Crystal record: LaAgGa2 (Cmcm)

LaAgGa2 was built from LaAuGa2 (Cmcm) by replacing Au by Ag.

Structure relaxed by r2SCAN in our DFT code. Relaxed separately: the hybrid HSE06 (our DFT code), PBEsol (our DFT code) and the machine-learned potential PET-OMat-S.

Computing times, on virtual CPUs of a shared AMD EPYC server
Method | k-points | One run
r2SCAN (our DFT code) | 9×9×6 | 96 s on 1 CPU
PBEsol (our DFT code) | 9×9×6 | 67 s on 1 CPU
HSE06 (our DFT code) | 7×7×5 | 42 s on 8 CPUs
PET-OMat-S | n/a | under 1 s on 1 CPU
One run is the wall time to compute the 8-atom cell from scratch, at fixed geometry with those k-points, plus any analysis of its bands, orbitals and charges, which differs between methods.

HSE06 tends to make a metal's bands too wide and its moments too large, so a GGA is often nearer to measurement. The density of states is a broadened average over interpolated bands, and can be 20% or more from the value at the Fermi level itself.

The crystal is orthorhombic (Cmcm). Its primitive cell in extended XYZ format, in Å:
8
Lattice="2.3964 -5.3205 0 2.3964 5.3205 0 0 0 6.7203" pbc="T T T"
Ga 2.396 -1.212 0.386
Ga 2.396 1.212 6.335
Ga 2.396 1.212 3.746
Ga 2.396 -1.212 2.974
La 2.396 -4.169 1.68
La 2.396 4.169 5.04
Ag 2.396 3.234 1.68
Ag 2.396 -3.234 5.04

At 0 K, PBEsol finds no imaginary vibration at the zone centre.

Property | r2SCAN | HSE06 | PBEsol | PET-OMat-S
Formation energy (eV/atom) | −0.542 | −0.561 | −0.534 | −0.512
Volume per atom (Å³) | 21.42 | 21.62 | 20.59 | 21.80
Bulk modulus (GPa) | 71 | 67 | 78 | 64
Density of states within 0.4 eV of E_F (states/eV per atom) | 0.39 | 0.33 | 0.40 | n/a
Shear modulus (GPa) | 40 | 43 | 44 | 37
Debye temperature from elasticity (K) | 275 | 284 | 287 | 266

It has no band gap in r2SCAN, and the states at the Fermi level are mainly La d and Ga p. It has none in HSE06 either. PBEsol in the program GPAW has no result, as it didn't converge within the allowed steps.